Relaxed structures: SrSeO4

Films of SrSeO4 with (001) faces were cut to different thicknesses. Each has the bulk's composition, and bare surfaces. The in-plane lattice was held at the bulk's, and all atoms relaxed.

SrSeO4 (P21/c), relaxed in HSE06:
{"group": "P2_1/c", "cell": {"a": 6.911, "b": 7.39, "c": 8.674, "beta": 126.74}, "sites": [["O", "4e", 0.1181, 0.6647, 0.614], ["O", "4e", 0.1876, 0.5056, 0.2453], ["O", "4e", 0.3303, 0.6057, 0.0232], ["O", "4e", 0.4181, 0.2131, 0.1255], ["Se", "4e", 0.3059, 0.6632, 0.1932], ["Sr", "4e", 0.1849, 0.1551, 0.2815]]}

SrSeO4 (P21/c), relaxed in PBEsol:
{"group": "P2_1/c", "cell": {"a": 6.841, "b": 7.338, "c": 8.62, "beta": 126.8}, "sites": [["O", "4e", 0.1128, 0.6614, 0.6127], ["O", "4e", 0.1872, 0.5034, 0.2466], ["O", "4e", 0.3311, 0.6088, 0.0187], ["O", "4e", 0.4099, 0.2151, 0.1232], ["Se", "4e", 0.3071, 0.6645, 0.193], ["Sr", "4e", 0.1814, 0.1561, 0.2805]]}

SrSeO4 (P21/c), relaxed in r2SCAN:
{"group": "P2_1/c", "cell": {"a": 6.87, "b": 7.356, "c": 8.663, "beta": 127.01}, "sites": [["O", "4e", 0.1163, 0.6622, 0.6147], ["O", "4e", 0.1913, 0.5047, 0.247], ["O", "4e", 0.3289, 0.6097, 0.0195], ["O", "4e", 0.411, 0.2153, 0.1241], ["Se", "4e", 0.3084, 0.6649, 0.1935], ["Sr", "4e", 0.1789, 0.1567, 0.2796]]}

The (001) surface of SrSeO4 (P21/c), 3.5 Å film, relaxed in HSE06:
12
Lattice="6.9109 0 0 0 7.391 0 0 0 16.1933" pbc="T T F"
O 2.074 4.911 6.526
O 2.347 1.215 7.088
O 6.871 3.637 7.748
O 6.871 6.184 7.748
Se 1.019 4.911 7.77
Sr 4.281 4.911 7.927
Sr 0.022 1.215 8.266
Se 3.284 1.215 8.423
O 4.343 2.489 8.446
O 4.343 7.333 8.446
O 1.956 4.911 9.106
O 2.229 1.215 9.667

The (001) surface of SrSeO4 (P21/c), 3.5 Å film, relaxed in PBEsol:
12
Lattice="6.8412 0 0 0 7.338 0 0 0 16.1933" pbc="T T F"
O 2.089 4.876 6.481
O 2.299 1.207 7.103
O 6.773 3.596 7.711
Se 1.019 4.876 7.737
O 6.773 6.155 7.711
Sr 4.27 4.876 7.893
Sr 6.831 1.207 8.3
Se 3.241 1.207 8.457
O 4.328 2.486 8.482
O 4.328 7.265 8.482
O 1.961 4.876 9.091
O 2.171 1.207 9.713

The (001) surface of SrSeO4 (P21/c), 3.5 Å film, relaxed in r2SCAN:
12
Lattice="6.8702 0 0 0 7.3552 0 0 0 16.1933" pbc="T T F"
O 2.078 4.887 6.487
O 2.316 1.209 7.108
O 6.819 3.612 7.721
Se 1.025 4.887 7.742
O 6.819 6.162 7.721
Sr 4.3 4.887 7.885
Sr 6.848 1.209 8.308
Se 3.253 1.209 8.451
O 4.329 2.484 8.472
O 4.329 7.29 8.472
O 1.962 4.887 9.086
O 2.199 1.209 9.706

The (001) surface of SrSeO4 (P21/c), 6.9 Å film, relaxed in HSE06:
24
Lattice="6.9109 0 0 0 7.391 0 0 0 19.6448" pbc="T T F"
O 2.326 4.77 6.565
O 2.193 1.681 7.197
O 0.226 6.345 7.342
Se 1.12 5.001 7.627
O 6.883 3.809 7.706
O 4.351 0.111 7.752
Sr 4.503 5.003 8.092
Se 3.296 1.247 8.289
Sr 6.82 1.252 8.337
O 4.286 2.495 8.775
O 1.929 5.119 9.067
O 2.492 0.771 9.643
O 6.114 6.62 10.002
O 6.678 2.272 10.577
O 4.321 4.896 10.87
Sr 1.786 6.139 11.308
Se 5.31 6.144 11.356
Sr 4.103 2.388 11.553
O 1.723 3.582 11.939
O 4.256 7.28 11.892
Se 0.575 2.39 12.018
O 1.47 1.046 12.303
O 6.413 5.71 12.447
O 6.28 2.621 13.079

The (001) surface of SrSeO4 (P21/c), 6.9 Å film, relaxed in PBEsol:
24
Lattice="6.8412 0 0 0 7.338 0 0 0 19.6448" pbc="T T F"
O 2.338 4.719 6.546
O 2.164 1.672 7.159
O 0.194 6.287 7.348
Se 1.126 4.942 7.627
O 6.806 3.733 7.72
O 4.329 0.081 7.791
Sr 4.486 4.95 8.119
Se 3.244 1.231 8.294
Sr 6.744 1.229 8.368
O 4.252 2.48 8.816
O 1.963 5.06 9.076
O 2.382 0.777 9.648
O 6.138 6.561 9.997
O 6.557 2.278 10.568
O 4.267 4.858 10.829
Sr 1.775 6.109 11.277
Se 5.276 6.107 11.351
Sr 4.033 2.388 11.526
O 1.713 3.605 11.925
O 4.19 7.257 11.854
Se 0.553 2.396 12.017
O 1.484 1.051 12.296
O 6.356 5.666 12.486
O 6.182 2.619 13.099

The (001) surface of SrSeO4 (P21/c), 6.9 Å film, relaxed in r2SCAN:
24
Lattice="6.8702 0 0 0 7.3552 0 0 0 19.6448" pbc="T T F"
O 2.34 4.734 6.548
O 2.185 1.678 7.166
O 0.215 6.29 7.354
Se 1.138 4.95 7.627
O 6.858 3.745 7.713
O 4.333 0.091 7.779
Sr 4.521 4.964 8.106
Se 3.264 1.238 8.288
Sr 6.772 1.233 8.353
O 4.263 2.482 8.798
O 1.959 5.063 9.071
O 2.42 0.777 9.637
O 6.136 6.579 10.008
O 6.597 2.292 10.573
O 4.293 4.873 10.847
Sr 1.783 6.122 11.292
Se 5.292 6.117 11.357
Sr 4.035 2.391 11.539
O 1.697 3.61 11.932
O 4.222 7.264 11.866
Se 0.547 2.405 12.018
O 1.47 1.066 12.291
O 6.371 5.677 12.479
O 6.215 2.621 13.096

The (001) surface of SrSeO4 (P21/c), 10.4 Å film, relaxed in HSE06:
36
Lattice="6.9109 0 0 0 7.391 0 0 0 23.0962" pbc="T T F"
O 2.252 4.662 6.486
O 2.207 1.434 7.139
O 0.115 6.224 7.237
Se 1.09 4.951 7.586
O 0.006 3.714 7.786
Sr 4.448 4.868 7.944
O 4.32 7.358 8.029
Se 3.249 1.173 8.344
Sr 6.804 1.157 8.312
O 4.239 2.456 8.673
O 1.966 5.213 8.964
O 2.337 0.884 9.686
O 6.487 6.661 10.046
O 6.531 2.112 10.636
O 4.564 4.911 10.603
Se 5.426 6.191 11.193
Sr 1.91 6.211 11.279
O 1.686 3.629 11.531
O 4.313 7.325 11.565
Sr 4.089 2.515 11.817
Se 0.573 2.496 11.903
O 1.435 1.216 12.493
O 6.378 5.808 12.46
O 6.422 2.965 13.051
O 3.662 4.58 13.411
O 4.032 1.518 14.132
O 1.76 6.151 14.423
Se 2.75 4.869 14.752
Sr 6.105 4.853 14.784
O 1.678 3.662 15.067
Sr 1.551 1.173 15.152
O 5.993 0.019 15.31
Se 4.909 1.255 15.51
O 5.884 2.529 15.86
O 3.792 5.129 15.957
O 3.747 0.967 16.61

The (001) surface of SrSeO4 (P21/c), 10.4 Å film, relaxed in PBEsol:
36
Lattice="6.8412 0 0 0 7.338 0 0 0 23.0962" pbc="T T F"
O 2.276 4.611 6.504
O 2.18 1.439 7.155
O 0.098 6.183 7.246
Se 1.106 4.913 7.616
O 0.008 3.663 7.842
Sr 4.446 4.846 7.984
O 4.318 7.308 8.072
Sr 6.735 1.144 8.342
Se 3.216 1.177 8.387
O 4.22 2.468 8.748
O 2.004 5.203 9
O 2.276 0.891 9.736
O 6.458 6.582 10.022
O 6.419 2.082 10.629
O 4.491 4.851 10.606
Se 5.384 6.137 11.195
Sr 1.911 6.162 11.311
O 1.672 3.621 11.521
O 4.266 7.29 11.575
Sr 4.028 2.493 11.785
Se 0.554 2.468 11.901
O 1.447 1.182 12.491
O 6.36 5.751 12.467
O 6.321 2.913 13.074
O 3.662 4.56 13.36
O 3.934 1.534 14.096
O 1.719 6.137 14.348
Se 2.722 4.846 14.71
Sr 6.044 4.813 14.754
O 1.62 3.639 15.025
Sr 1.492 1.177 15.112
O 5.93 7.332 15.255
Se 4.832 1.244 15.48
O 5.84 2.514 15.85
O 3.758 5.108 15.941
O 3.662 0.942 16.592

The (001) surface of SrSeO4 (P21/c), 10.4 Å film, relaxed in r2SCAN:
36
Lattice="6.8702 0 0 0 7.3552 0 0 0 23.0962" pbc="T T F"
O 2.289 4.62 6.508
O 2.211 1.429 7.162
O 0.124 6.179 7.242
Se 1.132 4.924 7.619
O 0.053 3.676 7.859
Sr 4.498 4.865 7.971
O 4.334 7.337 8.081
Sr 6.774 1.143 8.331
Se 3.243 1.186 8.387
O 4.234 2.477 8.729
O 2.022 5.233 8.989
O 2.322 0.91 9.738
O 6.481 6.587 10.027
O 6.452 2.081 10.632
O 4.53 4.868 10.614
Se 5.419 6.146 11.197
Sr 1.936 6.172 11.333
O 1.647 3.62 11.518
O 4.316 7.297 11.579
Sr 4.028 2.495 11.763
Se 0.544 2.468 11.899
O 1.433 1.19 12.482
O 6.382 5.759 12.464
O 6.352 2.91 13.07
O 3.641 4.588 13.358
O 3.942 1.555 14.107
O 1.729 6.154 14.367
Se 2.72 4.863 14.709
Sr 6.059 4.821 14.766
O 1.629 3.66 15.015
Sr 1.465 1.187 15.125
O 5.91 7.354 15.238
Se 4.831 1.246 15.477
O 5.839 2.502 15.854
O 3.752 5.107 15.934
O 3.674 0.942 16.589
